Orthorhombic AlGaSSe2 from first principles

AlGaSSe2 was modelled from Ga2SSe2 (I41md) by making a 2 + 2 superlattice of Ga and Al (001) planes (on the ordered crystal's own axes).

Method
HSE06: hybrid DFT (VASP), gave the structure
r2SCAN: meta-GGA DFT (VASP), relaxed for itself
PET-OMat-S: machine-learned potential, relaxed for itself

Computing times, on virtual CPUs of a shared AMD EPYC server
Method | k-points | One run
HSE06 (VASP) | 2×2×1 | 5.1 min on 6 CPUs
r2SCAN (VASP) | 3×3×2 | 3.8 min on 4 CPUs
RS-DDH (VASP) | 2×2×1 | 5.1 min on 4 CPUs
PET-OMat-S | n/a | under 1 s on 1 CPU
One run is the wall time to compute the 20-atom cell from scratch, at fixed geometry with those k-points, plus any analysis of its bands, orbitals and charges, which differs between methods. One run of RS-DDH (VASP) leaves out the run for its permittivity. Semilocal runs correct the energies, forces and stresses of HSE06 (VASP) for a coarse k-mesh, and a single run's time leaves them out.

The formation energy's elemental references include the S8 molecule. Optical values are for the mean permittivity over polarisations, from direct transitions, broadened by 0.1 eV or more, and lack excitons, local fields and phonons. They have a k-mesh of their own (4×4×4), which can leave them a few per cent off. For HSE06 they come from its own bands, often on a coarser mesh. The onset of absorption is not the band gap. In tests on known crystals, it was typically 23% too low in PBEsol and 8% too low in r2SCAN, but 9% too high with the hybrid HSE06. In tests on transparent crystals, the index at 589 nm was typically 11% too high in PBEsol and 6% too high in r2SCAN, and 3 or 4% off with the hybrid HSE06. The HSE06 k-mesh is coarse, which can put its gap about 0.1 eV off.

Structure
The crystal is orthorhombic (Pmm2). Its primitive cell in POSCAR format:
AlGaSSe2
1.0
6.9992 0 0
0 6.9989 0
0 0 11.2989
S Al Ga Se
4 4 4 8
Direct
0.5 0.5 0.1382
0 0 0.6445
0.5 0 0.3953
0 0.5 0.8873
0.5 0.7344 0.5004
0.2657 0 0.7495
0.5 0.2656 0.5004
0.7343 0 0.7495
0 0.2373 0.9983
0.7626 0.5 0.2492
0 0.7627 0.9983
0.2374 0.5 0.2492
0 0.2457 0.2129
0.5 0.7466 0.7135
0.753 0.5 0.4642
0.2548 0 0.9624
0 0.7543 0.2129
0.5 0.2534 0.7135
0.247 0.5 0.4642
0.7452 0 0.9624

Stability
At 0 K, PET-OMat-S finds no imaginary vibration in a supercell of 80 atoms.

Properties
Property | Method and value
Band gap (eV) | HSE06 gives 3.12, r2SCAN gives 2.57
Formation energy (eV/atom) | HSE06 gives −0.873, r2SCAN gives −0.879, PET-OMat-S gives −0.748
Volume per atom (Å³) | HSE06 gives 27.67, r2SCAN gives 27.47, PET-OMat-S gives 28.46
Onset of strong absorption (10 per μm), in eV | HSE06 gives 4.51, r2SCAN gives 4.03
Reflectance at 589 nm (%) | HSE06 gives 15.2, r2SCAN gives 17.3

In HSE06 the gap is direct in this ordered cell; the valence edge is mainly Se p.